Relaxed structures: Zr3MnAl3Si2

Films of Zr3MnAl3Si2 with (10-10) faces were cut to different thicknesses. Each has the bulk's composition, and bare surfaces. Indices refer to the conventional cell of the ordered crystal (P-62m). The in-plane lattice was held at the bulk's, and all atoms relaxed.

The (10-10) surface of Zr3MnAl3Si2 (P-62m), 5.7 Å film, relaxed in r2SCAN:
9
Lattice="6.5836 0 0 0 3.9869 0 0 0 17.5948" pbc="T T F"
Zr 1.943 0 6.634
Si 0.066 1.993 6.849
Al 4.092 1.993 7.49
Mn 3.191 0 8.797
Zr 5.958 0 8.797
Al 1.691 1.993 8.797
Al 4.092 1.993 10.105
Si 0.066 1.993 10.746
Zr 1.943 0 10.961

The (10-10) surface of Zr3MnAl3Si2 (P-62m), 5.7 Å film, relaxed in PBEsol:
9
Lattice="6.5563 0 0 0 3.9481 0 0 0 17.5948" pbc="T T F"
Zr 1.94 0 6.641
Si 0.063 1.974 6.853
Al 4.079 1.974 7.486
Mn 3.161 0 8.797
Zr 5.95 0 8.797
Al 1.672 1.974 8.797
Al 4.079 1.974 10.109
Si 0.063 1.974 10.742
Zr 1.94 0 10.953

The (10-10) surface of Zr3MnAl3Si2 (P-62m), 5.7 Å film, relaxed in r2SCAN+rVV10:
9
Lattice="6.5713 0 0 0 3.9792 0 0 0 17.5948" pbc="T T F"
Zr 1.943 0 6.632
Si 0.063 1.99 6.848
Al 4.085 1.99 7.49
Mn 3.182 0 8.797
Zr 5.95 0 8.797
Al 1.686 1.99 8.797
Al 4.085 1.99 10.105
Si 0.063 1.99 10.747
Zr 1.943 0 10.963

The (10-10) surface of Zr3MnAl3Si2 (P-62m), 11.4 Å film, relaxed in r2SCAN:
18
Lattice="6.5836 0 0 0 3.9869 0 0 0 23.273" pbc="T T F"
Zr 1.995 0 6.642
Si 0.101 1.993 6.835
Al 4.101 1.993 7.436
Zr 5.972 0 8.718
Mn 3.215 0 8.821
Al 1.717 1.993 8.798
Al 4.04 1.993 10.095
Si 6.556 1.993 10.681
Zr 1.929 0 11.129
Zr 5.22 0 12.144
Si 3.264 1.993 12.592
Al 0.748 1.993 13.178
Mn 6.507 0 14.452
Al 5.009 1.993 14.475
Zr 2.681 0 14.555
Al 0.81 1.993 15.837
Si 3.393 1.993 16.438
Zr 5.287 0 16.631

The (10-10) surface of Zr3MnAl3Si2 (P-62m), 11.4 Å film, relaxed in PBEsol:
18
Lattice="6.5563 0 0 0 3.9481 0 0 0 23.273" pbc="T T F"
Zr 1.975 0 6.667
Si 0.096 1.974 6.858
Al 4.091 1.974 7.443
Zr 5.957 0 8.742
Mn 3.191 0 8.819
Al 1.7 1.974 8.813
Al 4.033 1.974 10.101
Si 6.533 1.974 10.692
Zr 1.926 0 11.13
Zr 5.205 0 12.143
Si 3.255 1.974 12.581
Al 0.754 1.974 13.172
Zr 2.679 0 14.532
Mn 6.47 0 14.454
Al 4.979 1.974 14.46
Al 0.813 1.974 15.831
Si 3.374 1.974 16.415
Zr 5.254 0 16.606

The (10-10) surface of Zr3MnAl3Si2 (P-62m), 11.4 Å film, relaxed in r2SCAN+rVV10:
18
Lattice="6.5713 0 0 0 3.9792 0 0 0 23.273" pbc="T T F"
Zr 1.994 0 6.646
Si 0.1 1.99 6.838
Al 4.095 1.99 7.441
Zr 5.964 0 8.724
Mn 3.208 0 8.829
Al 1.712 1.99 8.802
Al 4.032 1.99 10.099
Si 6.543 1.99 10.682
Zr 1.922 0 11.132
Zr 5.208 0 12.141
Si 3.257 1.99 12.591
Al 0.747 1.99 13.174
Mn 6.494 0 14.444
Zr 2.678 0 14.549
Al 4.998 1.99 14.471
Al 0.809 1.99 15.832
Si 3.386 1.99 16.435
Zr 5.28 0 16.628

The (10-10) surface of Zr3MnAl3Si2 (P-62m), 17.0 Å film, relaxed in r2SCAN:
27
Lattice="6.5836 0 0 0 3.9869 0 0 0 28.9512" pbc="T T F"
Zr 2 0 6.631
Si 0.104 1.993 6.829
Al 4.11 1.993 7.415
Zr 5.974 0 8.713
Mn 3.224 0 8.804
Al 1.726 1.993 8.78
Al 4.053 1.993 10.074
Si 6.564 1.993 10.673
Zr 1.953 0 11.097
Zr 5.233 0 12.164
Si 3.28 1.993 12.577
Al 0.747 1.993 13.138
Zr 2.631 0 14.476
Mn 6.576 0 14.476
Al 5.026 1.993 14.476
Al 0.747 1.993 15.814
Si 3.28 1.993 16.374
Zr 5.233 0 16.788
Zr 1.953 0 17.854
Si 6.564 1.993 18.278
Al 4.053 1.993 18.877
Mn 3.224 0 20.147
Zr 5.974 0 20.238
Al 1.726 1.993 20.171
Al 4.11 1.993 21.536
Si 0.104 1.993 22.122
Zr 2 0 22.32

The (10-10) surface of Zr3MnAl3Si2 (P-62m), 17.0 Å film, relaxed in PBEsol:
27
Lattice="6.5563 0 0 0 3.9481 0 0 0 28.9512" pbc="T T F"
Zr 1.975 0 6.668
Si 0.097 1.974 6.865
Al 4.097 1.974 7.439
Mn 3.202 0 8.811
Zr 5.957 0 8.751
Al 1.707 1.974 8.81
Al 4.04 1.974 10.097
Si 6.537 1.974 10.693
Zr 1.945 0 11.119
Zr 5.212 0 12.172
Si 3.272 1.974 12.583
Al 0.754 1.974 13.139
Zr 2.637 0 14.476
Mn 6.554 0 14.476
Al 5.007 1.974 14.476
Al 0.754 1.974 15.812
Si 3.272 1.974 16.368
Zr 5.212 0 16.779
Zr 1.945 0 17.833
Si 6.537 1.974 18.258
Al 4.04 1.974 18.855
Mn 3.202 0 20.141
Al 1.707 1.974 20.142
Zr 5.957 0 20.201
Al 4.097 1.974 21.512
Si 0.097 1.974 22.086
Zr 1.975 0 22.283

The (10-10) surface of Zr3MnAl3Si2 (P-62m), 17.0 Å film, relaxed in r2SCAN+rVV10:
27
Lattice="6.5713 0 0 0 3.9792 0 0 0 28.9512" pbc="T T F"
Zr 2 0 6.641
Si 0.104 1.99 6.838
Al 4.104 1.99 7.426
Zr 5.966 0 8.725
Mn 3.217 0 8.817
Al 1.721 1.99 8.79
Al 4.046 1.99 10.083
Si 6.551 1.99 10.68
Zr 1.946 0 11.107
Zr 5.221 0 12.166
Si 3.273 1.99 12.581
Al 0.745 1.99 13.14
Zr 2.629 0 14.476
Mn 6.563 0 14.476
Al 5.016 1.99 14.476
Al 0.745 1.99 15.811
Si 3.273 1.99 16.37
Zr 5.221 0 16.786
Zr 1.946 0 17.844
Si 6.551 1.99 18.271
Al 4.046 1.99 18.868
Mn 3.217 0 20.135
Zr 5.966 0 20.226
Al 1.721 1.99 20.161
Al 4.104 1.99 21.525
Si 0.104 1.99 22.113
Zr 2 0 22.311

The (10-10) surface of Zr3MnAl3Si2 (P-62m), 22.7 Å film, relaxed in r2SCAN:
36
Lattice="6.5836 0 0 0 3.9869 0 0 0 34.6294" pbc="T T F"
Zr 2.006 0 6.62
Si 0.11 1.993 6.816
Al 4.115 1.993 7.406
Zr 5.981 0 8.698
Mn 3.23 0 8.794
Al 1.731 1.993 8.77
Al 4.057 1.993 10.062
Si 6.566 1.993 10.658
Zr 1.953 0 11.09
Zr 5.23 0 12.143
Si 3.282 1.993 12.568
Al 0.752 1.993 13.121
Zr 2.641 0 14.472
Mn 6.571 0 14.452
Al 5.031 1.993 14.456
Al 0.756 1.993 15.791
Si 3.282 1.993 16.369
Zr 5.25 0 16.755
Zr 1.958 0 17.874
Si 6.574 1.993 18.26
Al 4.048 1.993 18.838
Mn 3.28 0 20.178
Zr 5.933 0 20.157
Al 1.739 1.993 20.173
Al 4.044 1.993 21.509
Si 6.573 1.993 22.062
Zr 1.938 0 22.486
Zr 5.244 0 23.539
Si 3.275 1.993 23.972
Al 0.765 1.993 24.567
Mn 6.522 0 25.835
Zr 2.689 0 25.931
Al 5.022 1.993 25.859
Al 0.823 1.993 27.224
Si 3.402 1.993 27.813
Zr 5.298 0 28.01

The (10-10) surface of Zr3MnAl3Si2 (P-62m), 22.7 Å film, relaxed in PBEsol:
36
Lattice="6.5563 0 0 0 3.9481 0 0 0 34.6294" pbc="T T F"
Zr 1.98 0 6.668
Si 0.101 1.974 6.864
Al 4.1 1.974 7.442
Zr 5.963 0 8.748
Mn 3.203 0 8.813
Al 1.709 1.974 8.812
Al 4.042 1.974 10.097
Si 6.537 1.974 10.691
Zr 1.944 0 11.126
Zr 5.207 0 12.164
Si 3.272 1.974 12.586
Al 0.757 1.974 13.136
Zr 2.644 0 14.486
Mn 6.551 0 14.463
Al 5.01 1.974 14.47
Al 0.761 1.974 15.803
Si 3.274 1.974 16.373
Zr 5.228 0 16.766
Zr 1.95 0 17.863
Si 6.552 1.974 18.257
Al 4.039 1.974 18.826
Zr 5.923 0 20.143
Mn 3.273 0 20.166
Al 1.732 1.974 20.159
Al 4.035 1.974 21.493
Si 6.55 1.974 22.043
Zr 1.929 0 22.465
Zr 5.223 0 23.504
Si 3.259 1.974 23.938
Al 0.764 1.974 24.532
Mn 6.481 0 25.816
Al 4.988 1.974 25.818
Zr 2.685 0 25.881
Al 0.822 1.974 27.188
Si 3.379 1.974 27.765
Zr 5.258 0 27.961

The (10-10) surface of Zr3MnAl3Si2 (P-62m), 22.7 Å film, relaxed in r2SCAN+rVV10:
36
Lattice="6.5713 0 0 0 3.9792 0 0 0 34.6294" pbc="T T F"
Zr 2.006 0 6.635
Si 0.109 1.99 6.831
Al 4.109 1.99 7.422
Zr 5.973 0 8.716
Mn 3.223 0 8.812
Al 1.726 1.99 8.786
Al 4.049 1.99 10.078
Si 6.553 1.99 10.67
Zr 1.946 0 11.106
Zr 5.217 0 12.15
Si 3.275 1.99 12.578
Al 0.75 1.99 13.128
Zr 2.639 0 14.479
Mn 6.56 0 14.456
Al 5.021 1.99 14.462
Al 0.755 1.99 15.795
Si 3.277 1.99 16.372
Zr 5.239 0 16.758
Zr 1.953 0 17.871
Si 6.562 1.99 18.258
Al 4.041 1.99 18.835
Mn 3.274 0 20.174
Zr 5.925 0 20.151
Al 1.735 1.99 20.168
Al 4.036 1.99 21.501
Si 6.56 1.99 22.052
Zr 1.932 0 22.479
Zr 5.232 0 23.523
Si 3.267 1.99 23.959
Al 0.763 1.99 24.552
Mn 6.508 0 25.817
Al 5.012 1.99 25.843
Zr 2.687 0 25.914
Al 0.823 1.99 27.207
Si 3.395 1.99 27.799
Zr 5.292 0 27.995
